Magnetic moments of Ti3FeAl2B (Fd-3m)

The starting structure is that of Ti3NiAl2C (Fd-3m), with Ni replaced by Fe, and C replaced by B.

VASP relaxed the atoms and the lattice in PBE, with PBE PAW potentials (B, Al, Ti_pv, Fe_pv), a 520 eV cutoff, Gaussian smearing of 0.1 eV and 4×4×4 k-points along the computed cell's own vectors. The spins are collinear and spin–orbit coupling is left out, so no moment has an orbital part. An atom's moment is the part within a sphere round it, so the atoms' moments needn't add up to the cell's.

Computing times, on virtual CPUs of a shared Intel Xeon server
Method | k-points | Work | Runs | Total CPU time
PBE (VASP) | 4×4×4 | 1 cell of 28 atoms, relaxed | 4 | 4.2 h
A total includes any relaxation, mostly from another method's geometry, and further runs for band edges, spin states, other properties or references, whose cells and meshes can differ.

The PBE formation energy is against the pure elements, each relaxed by the same method, and has no fitted corrections. In a test on known compounds, such values lay typically 0.05 eV per atom from measured enthalpies, and over 0.18 in one case of ten. It doesn't show whether the crystal is stable against other compounds.

Property | Method and value
Net spin moment of the 28-atom cell | PBE gives 0.00 μB
Formation energy | PBE gives −0.461 eV/atom
Volume | PBE gives 13.98 Å³ per atom

In PBE the state given has no atom with a moment of 0.1 μB or more, and no gap or one of under 0.1 eV. Its spins started with sizes of 3 μB on Fe. The crystal was first relaxed from a start with parallel spins, and two other patterns of signs were then tried at that geometry. Both ended with much the same moments as the first. An order that wasn't tried may lie lower. The relaxation kept the symmetry of the atoms and their starting spins. Any distortions of under 0.02 Å were then averaged out.

The crystal is cubic, Fd-3m (No. 227, origin choice 1), with a = 11.611 Å. These and the sites are of the conventional cell, and the computed one has 28 atoms.

Element | Site | Position | Spin moment in PBE (μB)
B | 16d | 0.1250, 0.1250, 0.6250 | 0.00
Al | 32e | 0.1662, 0.1662, 0.3338 | 0.00
Ti | 48f | 0, 0, 0.2930 | 0.00
Fe | 16c | 0.1250, 0.1250, 0.1250 | 0.00